Relaxed structures: BSi2As

Biaxial strain was applied to BSi2As in the (100) plane. Positive strain is tensile. Indices refer to the conventional cell of the ordered crystal (I-42d). The atoms and the rest of the lattice relaxed, so that the only stress is the imposed one.

BSi2As (I-42d), relaxed in SOGGA (VASP):
{"group": "I-42d", "cell": {"a": 5.062, "c": 9.996}, "sites": [["As", "4b", 0, 0, 0.5], ["B", "4a", 0, 0, 0], ["Si", "8d", 0.1855, 0.75, 0.125]]}

BSi2As (I-42d), relaxed in LDA (GPAW):
{"group": "I-42d", "cell": {"a": 5.045, "c": 9.96}, "sites": [["As", "4b", 0, 0, 0.5], ["B", "4a", 0, 0, 0], ["Si", "8d", 0.1857, 0.75, 0.125]]}

BSi2As (I-42d), relaxed in r2SCAN+SOC (our DFT code):
{"group": "I-42d", "cell": {"a": 5.085, "c": 10.044}, "sites": [["As", "4b", 0, 0, 0.5], ["B", "4a", 0, 0, 0], ["Si", "8d", 0.188, 0.75, 0.125]]}

BSi2As (I-42d), -0.5% biaxial strain in the (100) plane, relaxed in HSE06 (our DFT code):
{"group": "I2_12_12_1", "cell": {"a": 5.051, "b": 5.092, "c": 9.979}, "sites": [["As", "4c", 0, 0.25, 0.1248], ["B", "4c", 0, 0.25, 0.6252], ["Si", "4a", 0.1876, 0.5, 0.75], ["Si", "4b", 0.25, 0.0624, 0.5]]}

BSi2As (I-42d), -0.5% biaxial strain in the (100) plane, relaxed in PBEsol (our DFT code):
{"group": "I2_12_12_1", "cell": {"a": 5.048, "b": 5.09, "c": 9.966}, "sites": [["As", "4c", 0, 0.25, 0.1248], ["B", "4c", 0, 0.25, 0.6252], ["Si", "4a", 0.186, 0.5, 0.75], ["Si", "4b", 0.25, 0.064, 0.5]]}

BSi2As (I-42d), -0.5% biaxial strain in the (100) plane, relaxed in r2SCAN (our DFT code):
{"group": "I2_12_12_1", "cell": {"a": 5.059, "b": 5.1, "c": 9.993}, "sites": [["As", "4c", 0, 0.25, 0.1248], ["B", "4c", 0, 0.25, 0.6252], ["Si", "4a", 0.1879, 0.5, 0.75], ["Si", "4b", 0.25, 0.0621, 0.5]]}

BSi2As (I-42d), -0.5% biaxial strain in the (100) plane, relaxed in SOGGA (VASP):
{"group": "I2_12_12_1", "cell": {"a": 5.037, "b": 5.08, "c": 9.946}, "sites": [["As", "4c", 0, 0.25, 0.1248], ["B", "4c", 0, 0.25, 0.6252], ["Si", "4a", 0.1854, 0.5, 0.75], ["Si", "4b", 0.25, 0.0646, 0.5]]}

BSi2As (I-42d), -0.5% biaxial strain in the (100) plane, relaxed in LDA (GPAW):
{"group": "I2_12_12_1", "cell": {"a": 5.02, "b": 5.063, "c": 9.911}, "sites": [["As", "4c", 0, 0.25, 0.1248], ["B", "4c", 0, 0.25, 0.6252], ["Si", "4a", 0.1857, 0.5, 0.75], ["Si", "4b", 0.25, 0.0643, 0.5]]}

BSi2As (I-42d), -0.5% biaxial strain in the (100) plane, relaxed in r2SCAN+SOC (our DFT code):
{"group": "I2_12_12_1", "cell": {"a": 5.059, "b": 5.1, "c": 9.994}, "sites": [["As", "4c", 0, 0.25, 0.1248], ["B", "4c", 0, 0.25, 0.6252], ["Si", "4a", 0.1879, 0.5, 0.75], ["Si", "4b", 0.25, 0.0621, 0.5]]}

BSi2As (I-42d), +0.5% biaxial strain in the (100) plane, relaxed in HSE06 (our DFT code):
{"group": "I2_12_12_1", "cell": {"a": 5.06, "b": 5.101, "c": 10.079}, "sites": [["As", "4c", 0, 0.25, 0.1248], ["B", "4c", 0, 0.25, 0.6252], ["Si", "4a", 0.1878, 0, 0.75], ["Si", "4b", 0.25, 0.4378, 0.5]]}

BSi2As (I-42d), +0.5% biaxial strain in the (100) plane, relaxed in PBEsol (our DFT code):
{"group": "I2_12_12_1", "cell": {"a": 5.055, "b": 5.098, "c": 10.067}, "sites": [["As", "4c", 0, 0.25, 0.1248], ["B", "4c", 0, 0.25, 0.6252], ["Si", "4a", 0.1861, 0, 0.75], ["Si", "4b", 0.25, 0.4362, 0.5]]}

BSi2As (I-42d), +0.5% biaxial strain in the (100) plane, relaxed in r2SCAN (our DFT code):
{"group": "I2_12_12_1", "cell": {"a": 5.069, "b": 5.11, "c": 10.094}, "sites": [["As", "4c", 0, 0.25, 0.1248], ["B", "4c", 0, 0.25, 0.6252], ["Si", "4a", 0.188, 0, 0.75], ["Si", "4b", 0.25, 0.438, 0.5]]}

BSi2As (I-42d), +0.5% biaxial strain in the (100) plane, relaxed in SOGGA (VASP):
{"group": "I2_12_12_1", "cell": {"a": 5.044, "b": 5.088, "c": 10.046}, "sites": [["As", "4c", 0, 0.25, 0.1248], ["B", "4c", 0, 0.25, 0.6252], ["Si", "4a", 0.1855, 0, 0.75], ["Si", "4b", 0.25, 0.4355, 0.5]]}

BSi2As (I-42d), +0.5% biaxial strain in the (100) plane, relaxed in LDA (GPAW):
{"group": "I2_12_12_1", "cell": {"a": 5.027, "b": 5.07, "c": 10.011}, "sites": [["As", "4c", 0, 0.25, 0.1248], ["B", "4c", 0, 0.25, 0.6252], ["Si", "4a", 0.1858, 0, 0.75], ["Si", "4b", 0.25, 0.4358, 0.5]]}

BSi2As (I-42d), +0.5% biaxial strain in the (100) plane, relaxed in r2SCAN+SOC (our DFT code):
{"group": "I2_12_12_1", "cell": {"a": 5.069, "b": 5.11, "c": 10.094}, "sites": [["As", "4c", 0, 0.25, 0.1248], ["B", "4c", 0, 0.25, 0.6252], ["Si", "4a", 0.188, 0, 0.75], ["Si", "4b", 0.25, 0.438, 0.5]]}

BSi2As (I-42d), +1% biaxial strain in the (100) plane, relaxed in HSE06 (our DFT code):
{"group": "I2_12_12_1", "cell": {"a": 5.044, "b": 5.127, "c": 10.13}, "sites": [["As", "4c", 0, 0.25, 0.1246], ["B", "4c", 0, 0.25, 0.6253], ["Si", "4a", 0.1878, 0, 0.75], ["Si", "4b", 0.25, 0.4379, 0.5]]}

BSi2As (I-42d), +1% biaxial strain in the (100) plane, relaxed in PBEsol (our DFT code):
{"group": "I2_12_12_1", "cell": {"a": 5.037, "b": 5.124, "c": 10.117}, "sites": [["As", "4c", 0, 0.25, 0.1246], ["B", "4c", 0, 0.25, 0.6254], ["Si", "4a", 0.1862, 0, 0.75], ["Si", "4b", 0.25, 0.4362, 0.5]]}

BSi2As (I-42d), +1% biaxial strain in the (100) plane, relaxed in r2SCAN (our DFT code):
{"group": "I2_12_12_1", "cell": {"a": 5.054, "b": 5.136, "c": 10.144}, "sites": [["As", "4c", 0, 0.25, 0.1246], ["B", "4c", 0, 0.25, 0.6253], ["Si", "4a", 0.1881, 0, 0.75], ["Si", "4b", 0.25, 0.4381, 0.5]]}

BSi2As (I-42d), +1% biaxial strain in the (100) plane, relaxed in SOGGA (VASP):
{"group": "I2_12_12_1", "cell": {"a": 5.024, "b": 5.113, "c": 10.096}, "sites": [["As", "4c", 0, 0.25, 0.1245], ["B", "4c", 0, 0.25, 0.6254], ["Si", "4a", 0.1857, 0, 0.75], ["Si", "4b", 0.25, 0.4354, 0.5]]}

BSi2As (I-42d), +1% biaxial strain in the (100) plane, relaxed in LDA (GPAW):
{"group": "I2_12_12_1", "cell": {"a": 5.009, "b": 5.096, "c": 10.061}, "sites": [["As", "4c", 0, 0.25, 0.1246], ["B", "4c", 0, 0.25, 0.6254], ["Si", "4a", 0.1859, 0, 0.75], ["Si", "4b", 0.25, 0.4358, 0.5]]}

BSi2As (I-42d), +1% biaxial strain in the (100) plane, relaxed in r2SCAN+SOC (our DFT code):
{"group": "I2_12_12_1", "cell": {"a": 5.054, "b": 5.135, "c": 10.145}, "sites": [["As", "4c", 0, 0.25, 0.1246], ["B", "4c", 0, 0.25, 0.6253], ["Si", "4a", 0.1881, 0, 0.75], ["Si", "4b", 0.25, 0.4381, 0.5]]}

BSi2As (I-42d), +1% biaxial strain in the (100) plane, other dimensions held, relaxed in HSE06 (our DFT code):
{"group": "I2_12_12_1", "cell": {"a": 5.076, "b": 5.127, "c": 10.13}, "sites": [["As", "4c", 0, 0.25, 0.1248], ["B", "4c", 0, 0.25, 0.6252], ["Si", "4a", 0.188, 0, 0.75], ["Si", "4b", 0.25, 0.438, 0.5]]}

BSi2As (I-42d), +1% biaxial strain in the (100) plane, other dimensions held, relaxed in PBEsol (our DFT code):
{"group": "I2_12_12_1", "cell": {"a": 5.073, "b": 5.124, "c": 10.117}, "sites": [["As", "4c", 0, 0.25, 0.1248], ["B", "4c", 0, 0.25, 0.6252], ["Si", "4a", 0.1863, 0, 0.75], ["Si", "4b", 0.25, 0.4364, 0.5]]}

BSi2As (I-42d), +1% biaxial strain in the (100) plane, other dimensions held, relaxed in r2SCAN (our DFT code):
{"group": "I2_12_12_1", "cell": {"a": 5.085, "b": 5.136, "c": 10.144}, "sites": [["As", "4c", 0, 0.25, 0.1248], ["B", "4c", 0, 0.25, 0.6252], ["Si", "4a", 0.1882, 0, 0.75], ["Si", "4b", 0.25, 0.4382, 0.5]]}

BSi2As (I-42d), +1% biaxial strain in the (100) plane, other dimensions held, relaxed in SOGGA (VASP):
{"group": "I2_12_12_1", "cell": {"a": 5.062, "b": 5.113, "c": 10.096}, "sites": [["As", "4c", 0, 0.25, 0.1247], ["B", "4c", 0, 0.25, 0.6252], ["Si", "4a", 0.1858, 0, 0.75], ["Si", "4b", 0.25, 0.4358, 0.5]]}

BSi2As (I-42d), +1% biaxial strain in the (100) plane, other dimensions held, relaxed in LDA (GPAW):
{"group": "I2_12_12_1", "cell": {"a": 5.045, "b": 5.096, "c": 10.061}, "sites": [["As", "4c", 0, 0.25, 0.1247], ["B", "4c", 0, 0.25, 0.6252], ["Si", "4a", 0.186, 0, 0.75], ["Si", "4b", 0.25, 0.436, 0.5]]}

BSi2As (I-42d), +1% biaxial strain in the (100) plane, other dimensions held, relaxed in r2SCAN+SOC (our DFT code):
{"group": "I2_12_12_1", "cell": {"a": 5.085, "b": 5.135, "c": 10.145}, "sites": [["As", "4c", 0, 0.25, 0.1248], ["B", "4c", 0, 0.25, 0.6252], ["Si", "4a", 0.1883, 0, 0.75], ["Si", "4b", 0.25, 0.4382, 0.5]]}
